Relaxed structures: Sr2HfNbSe6

In Sr2HfNbSe6, every Sr atom was replaced by Ca, Ba or Pb. Each began in the structure of Sr2HfNbSe6, and the atoms and the lattice relaxed within its symmetry.

Sr2HfNbSe6 (P4/mmm), unstable to distortion according to a learned potential, relaxed in optB86b-vdW (VASP):
{"group": "P4/mmm", "cell": {"a": 5.13, "c": 10.247}, "sites": [["Hf", "1b", 0, 0, 0.5], ["Nb", "1a", 0, 0, 0], ["Se", "2e", 0, 0.5, 0.5], ["Se", "2f", 0, 0.5, 0], ["Se", "2g", 0, 0, 0.2482], ["Sr", "2h", 0.5, 0.5, 0.252]]}

Sr2HfNbSe6 (P4/mmm), unstable to distortion according to a learned potential, relaxed in revTPSS (VASP):
{"group": "P4/mmm", "cell": {"a": 5.129, "c": 10.235}, "sites": [["Hf", "1b", 0, 0, 0.5], ["Nb", "1a", 0, 0, 0], ["Se", "2e", 0, 0.5, 0.5], ["Se", "2f", 0, 0.5, 0], ["Se", "2g", 0, 0, 0.2477], ["Sr", "2h", 0.5, 0.5, 0.2511]]}

Ca2HfNbSe6 (P4/mmm), unstable to distortion according to a learned potential, relaxed in PBEsol (GPAW):
{"group": "P4/mmm", "cell": {"a": 5.068, "c": 10.131}, "sites": [["Ca", "2h", 0.5, 0.5, 0.2611], ["Hf", "1b", 0, 0, 0.5], ["Nb", "1a", 0, 0, 0], ["Se", "2e", 0, 0.5, 0.5], ["Se", "2f", 0, 0.5, 0], ["Se", "2g", 0, 0, 0.2479]]}

Ba2HfNbSe6 (P4/mmm), unstable to distortion according to a learned potential, relaxed in PBEsol (GPAW):
{"group": "P4/mmm", "cell": {"a": 5.123, "c": 10.215}, "sites": [["Ba", "2h", 0.5, 0.5, 0.2499], ["Hf", "1b", 0, 0, 0.5], ["Nb", "1a", 0, 0, 0], ["Se", "2e", 0, 0.5, 0.5], ["Se", "2f", 0, 0.5, 0], ["Se", "2g", 0, 0, 0.247]]}

Pb2HfNbSe6 (P4/mmm), unstable to distortion according to a learned potential, relaxed in PBEsol (GPAW):
{"group": "P4/mmm", "cell": {"a": 5.054, "c": 10.299}, "sites": [["Hf", "1b", 0, 0, 0.5], ["Nb", "1a", 0, 0, 0], ["Pb", "2h", 0.5, 0.5, 0.296], ["Se", "2e", 0, 0.5, 0.5], ["Se", "2f", 0, 0.5, 0], ["Se", "2g", 0, 0, 0.2492]]}

Pb2HfNbSe6 (P4/mmm), unstable to distortion according to a learned potential, relaxed in optB86b-vdW (VASP):
{"group": "P4/mmm", "cell": {"a": 5.092, "c": 10.367}, "sites": [["Hf", "1b", 0, 0, 0.5], ["Nb", "1a", 0, 0, 0], ["Pb", "2h", 0.5, 0.5, 0.286], ["Se", "2e", 0, 0.5, 0.5], ["Se", "2f", 0, 0.5, 0], ["Se", "2g", 0, 0, 0.2499]]}

Pb2HfNbSe6 (P4/mmm), unstable to distortion according to a learned potential, relaxed in revTPSS (VASP):
{"group": "P4/mmm", "cell": {"a": 5.101, "c": 10.211}, "sites": [["Hf", "1b", 0, 0, 0.5], ["Nb", "1a", 0, 0, 0], ["Pb", "2h", 0.5, 0.5, 0.2574], ["Se", "2e", 0, 0.5, 0.5], ["Se", "2f", 0, 0.5, 0], ["Se", "2g", 0, 0, 0.2478]]}

Ca2HfNbSe6 (P4/mmm), held on the lattice of Sr2HfNbSe6, relaxed in r2SCAN (VASP):
{"group": "P4/mmm", "cell": {"a": 5.135, "c": 10.256}, "sites": [["Ca", "2h", 0.5, 0.5, 0.2561], ["Hf", "1b", 0, 0, 0.5], ["Nb", "1a", 0, 0, 0], ["Se", "2e", 0, 0.5, 0.5], ["Se", "2f", 0, 0.5, 0], ["Se", "2g", 0, 0, 0.2483]]}

Ca2HfNbSe6 (P4/mmm), held on the lattice of Sr2HfNbSe6, relaxed in PBEsol (GPAW):
{"group": "P4/mmm", "cell": {"a": 5.094, "c": 10.16}, "sites": [["Ca", "2h", 0.5, 0.5, 0.2615], ["Hf", "1b", 0, 0, 0.5], ["Nb", "1a", 0, 0, 0], ["Se", "2e", 0, 0.5, 0.5], ["Se", "2f", 0, 0.5, 0], ["Se", "2g", 0, 0, 0.2478]]}
